Relaxed structures: RuPt

The amount of Pd in strained RuPt was varied, by putting it in place of one Pt atom in cells of 32, 16 and 8 atoms. In each cell the atoms and the lattice normal to the strained plane relaxed.

RuPt (P4/mmm), under -1.6% of biaxial strain in the (001) plane, relaxed in PBEsol (Quantum ESPRESSO) (doubtful: the k-mesh, or the interpolation on it, may be too coarse):
{"group": "P4/mmm", "cell": {"a": 2.656, "c": 3.936}, "sites": [["Pt", "1a", 0, 0, 0], ["Ru", "1d", 0.5, 0.5, 0.5]]}

RuPt (P4/mmm), under -1.6% of biaxial strain in the (001) plane, relaxed in r2SCAN (VASP) (doubtful: the k-mesh, or the interpolation on it, may be too coarse):
{"group": "P4/mmm", "cell": {"a": 2.656, "c": 3.999}, "sites": [["Pt", "1a", 0, 0, 0], ["Ru", "1d", 0.5, 0.5, 0.5]]}

Pd substituting for Pt in RuPt (P4/mmm), under -1.6% of biaxial strain in the (001) plane, 6.25% Pd, relaxed in PBEsol (Quantum ESPRESSO) (doubtful: the k-mesh, or the interpolation on it, may be too coarse):
{"group": "I4/mmm", "cell": {"a": 10.624, "c": 7.86}, "sites": [["Pd", "2a", 0, 0, 0], ["Pt", "2b", 0, 0, 0.5], ["Pt", "4c", 0, 0.5, 0], ["Pt", "8h", 0.2497, 0.2497, 0], ["Pt", "8i", 0, 0.2499, 0], ["Pt", "8j", 0, 0.2501, 0.5], ["Ru", "16k", 0.125, 0.375, 0.25], ["Ru", "16m", 0.1251, 0.1251, 0.2503]]}

Pd substituting for Pt in RuPt (P4/mmm), under -1.6% of biaxial strain in the (001) plane, 12.5% Pd, relaxed in PBEsol (Quantum ESPRESSO) (doubtful: the k-mesh, or the interpolation on it, may be too coarse):
{"group": "I4/mmm", "cell": {"a": 7.513, "c": 7.857}, "sites": [["Pd", "2a", 0, 0, 0], ["Pt", "2b", 0, 0, 0.5], ["Pt", "4c", 0, 0.5, 0], ["Pt", "8h", 0.2499, 0.2499, 0], ["Ru", "16n", 0, 0.2501, 0.2508]]}

Pd substituting for Pt in RuPt (P4/mmm), under -1.6% of biaxial strain in the (001) plane, 25% Pd, relaxed in PBEsol (Quantum ESPRESSO) (doubtful: the k-mesh, or the interpolation on it, may be too coarse):
{"group": "I4/mmm", "cell": {"a": 5.312, "c": 7.851}, "sites": [["Pd", "2a", 0, 0, 0], ["Pt", "2b", 0, 0, 0.5], ["Pt", "4c", 0, 0.5, 0], ["Ru", "8f", 0.25, 0.25, 0.25]]}

Pd substituting for Pt in RuPt (P4/mmm), under -1.6% of biaxial strain in the (001) plane, 25% Pd, relaxed in r2SCAN (VASP) (doubtful: the k-mesh, or the interpolation on it, may be too coarse):
{"group": "I4/mmm", "cell": {"a": 5.312, "c": 7.976}, "sites": [["Pd", "2a", 0, 0, 0], ["Pt", "2b", 0, 0, 0.5], ["Pt", "4c", 0, 0.5, 0], ["Ru", "8f", 0.25, 0.25, 0.25]]}
